Relaxed structures: Sc3InN

In Sc3InN, every Sc atom was replaced by Ga or La. Each began in the structure of Sc3InN, and the atoms and the lattice relaxed within its symmetry.

Ga3InN (Pm-3m), unstable to distortion according to a learned potential, relaxed in PBEsol (our DFT code):
{"group": "Pm-3m", "cell": {"a": 4.373}, "sites": [["Ga", "3c", 0, 0.5, 0.5], ["In", "1a", 0, 0, 0], ["N", "1b", 0.5, 0.5, 0.5]]}

Ga3InN (Pm-3m), unstable to distortion according to a learned potential, relaxed in PBE (VASP):
{"group": "Pm-3m", "cell": {"a": 4.463}, "sites": [["Ga", "3c", 0, 0.5, 0.5], ["In", "1a", 0, 0, 0], ["N", "1b", 0.5, 0.5, 0.5]]}

Ga3InN (Pm-3m), unstable to distortion according to a learned potential, relaxed in r2SCAN (our DFT code):
{"group": "Pm-3m", "cell": {"a": 4.391}, "sites": [["Ga", "3c", 0, 0.5, 0.5], ["In", "1a", 0, 0, 0], ["N", "1b", 0.5, 0.5, 0.5]]}
